Relaxed structures: TiNbO4

Films of TiNbO4 with (010) faces were cut to different thicknesses. Each has the bulk's composition, and bare surfaces. Indices refer to the conventional cell of the ordered crystal (Cmmm). On the tetragonal axes of the simpler crystal in which Ti and Nb aren't told apart, (010) is of the type {110}. The in-plane lattice was held at the bulk's, and all atoms relaxed.

TiNbO4 (Cmmm), relaxed in LDA:
{"group": "Cmmm", "cell": {"a": 6.568, "b": 6.698, "c": 2.934}, "sites": [["Nb", "2d", 0, 0, 0.5], ["O", "4h", 0.1962, 0.5, 0.5], ["O", "4i", 0, 0.2066, 0], ["Ti", "2b", 0, 0.5, 0]]}

The (010) surface of TiNbO4 (Cmmm), 6.7 Å film, relaxed in LDA:
12
Lattice="2.9337 0 0 0 6.5679 0 0 0 19.1169" pbc="T T F"
O 0 3.284 6.477
Nb 1.467 3.284 7.645
O 1.467 1.259 7.799
O 1.467 5.309 7.799
Ti 0 0 8.155
O 0 3.284 9.125
O 0 0 9.992
Ti 0 3.284 10.962
O 1.467 2.025 11.318
O 1.467 4.543 11.318
Nb 1.467 0 11.472
O 0 0 12.64

The (010) surface of TiNbO4 (Cmmm), 10.0 Å film, relaxed in LDA:
18
Lattice="2.9337 0 0 0 6.5679 0 0 0 22.4662" pbc="T T F"
O 0 3.284 6.61
O 1.467 1.256 7.741
O 1.467 5.312 7.741
Nb 1.467 3.284 7.794
Ti 0 0 7.99
O 0 3.284 9.217
O 0 0 9.798
Nb 1.467 0 11.233
O 1.467 1.991 11.233
Ti 0 3.284 11.233
O 1.467 4.577 11.233
O 0 0 12.668
O 0 3.284 13.249
Ti 0 0 14.476
O 1.467 1.256 14.725
Nb 1.467 3.284 14.672
O 1.467 5.312 14.725
O 0 3.284 15.856

The (010) surface of TiNbO4 (Cmmm), 13.4 Å film, relaxed in LDA:
24
Lattice="2.9337 0 0 0 6.5679 0 0 0 25.8154" pbc="T T F"
O 0 3.284 6.536
O 1.467 1.253 7.749
Nb 1.467 3.284 7.725
O 1.467 5.315 7.749
Ti 0 0 8.057
O 0 3.284 9.136
O 0 0 9.855
Ti 0 3.284 11.134
O 1.467 1.984 11.169
O 1.467 4.584 11.169
Nb 1.467 0 11.328
O 0 0 12.728
O 0 3.284 13.087
Nb 1.467 3.284 14.487
O 1.467 1.3 14.646
O 1.467 5.268 14.646
Ti 0 0 14.682
O 0 3.284 15.961
O 0 0 16.679
Ti 0 3.284 17.758
Nb 1.467 0 18.09
O 1.467 2.031 18.067
O 1.467 4.537 18.067
O 0 0 19.28
